Relaxed structures: In4TeSeS2

One point defect at a time was put into In4TeSeS2: In-on-S antisite (site 1 of 2); Te vacancy; Se vacancy. The perfect cell has 32 atoms. Its lattice was held, and the atoms relaxed.

A neutral In-on-S antisite (site 1 of 2) in In4TeSeS2 (P3m1), 32-atom cell, spin-polarized, relaxed in PBE+D3(BJ):
{"group": "P3m1", "cell": {"a": 8.072, "c": 16.486}, "sites": [["In", "1a", 0, 0, 0.1949], ["In", "1b", "1/3", "2/3", 0.0953], ["In", "1b", "1/3", "2/3", 0.9256], ["In", "1c", "2/3", "1/3", 0.4083], ["In", "1c", "2/3", "1/3", 0.5813], ["In", "3d", 0.1666, 0.3333, 0.5837], ["In", "3d", 0.1683, 0.3365, 0.4141], ["In", "3d", 0.3409, 0.1705, 0.0952], ["In", "3d", 0.3416, 0.1708, 0.925], ["S", "1b", "1/3", "2/3", 0.6492], ["S", "3d", 0.001, 0.5005, 0.1629], ["S", "3d", 0.3345, 0.1672, 0.6489], ["Se", "1b", "1/3", "2/3", 0.3344], ["Se", "3d", 0.3245, 0.1623, 0.3328], ["Te", "1a", 0, 0, 0.8364], ["Te", "3d", 0.003, 0.5015, 0.8289]]}

A neutral Te vacancy in In4TeSeS2 (P3m1), 32-atom cell, relaxed in PBE+D3(BJ):
{"group": "P3m1", "cell": {"a": 8.072, "c": 16.486}, "sites": [["In", "1a", 0, 0, 0.4178], ["In", "1a", 0, 0, 0.5884], ["In", "1c", "2/3", "1/3", 0.0934], ["In", "1c", "2/3", "1/3", 0.9251], ["In", "3d", 0.1707, 0.3414, 0.0924], ["In", "3d", 0.1916, 0.3833, 0.9205], ["In", "3d", 0.5, 0.0001, 0.4148], ["In", "3d", 0.5001, 0.0003, 0.5847], ["S", "1b", "1/3", "2/3", 0.1665], ["S", "1c", "2/3", "1/3", 0.6517], ["S", "3d", 0.1684, 0.3368, 0.6533], ["S", "3d", 0.3314, 0.1657, 0.1571], ["Se", "1c", "2/3", "1/3", 0.3372], ["Se", "3d", 0.1656, 0.3312, 0.3385], ["Te", "3d", 0.3288, 0.1644, 0.8345]]}

A neutral Se vacancy in In4TeSeS2 (P3m1), 32-atom cell, relaxed in PBE+D3(BJ):
{"group": "P3m1", "cell": {"a": 8.072, "c": 16.486}, "sites": [["In", "1a", 0, 0, 0.0948], ["In", "1a", 0, 0, 0.9257], ["In", "1b", "1/3", "2/3", 0.4101], ["In", "1b", "1/3", "2/3", 0.5794], ["In", "3d", 0.0018, 0.5009, 0.0984], ["In", "3d", 0.0023, 0.5012, 0.929], ["In", "3d", 0.2977, 0.1489, 0.4088], ["In", "3d", 0.327, 0.1635, 0.5816], ["S", "1a", 0, 0, 0.654], ["S", "1c", "2/3", "1/3", 0.1627], ["S", "3d", 0.1648, 0.3295, 0.165], ["S", "3d", 0.5003, 0.0005, 0.6462], ["Se", "3d", 0.5022, 0.0043, 0.3377], ["Te", "1c", "2/3", "1/3", 0.8365], ["Te", "3d", 0.1676, 0.3353, 0.8335]]}
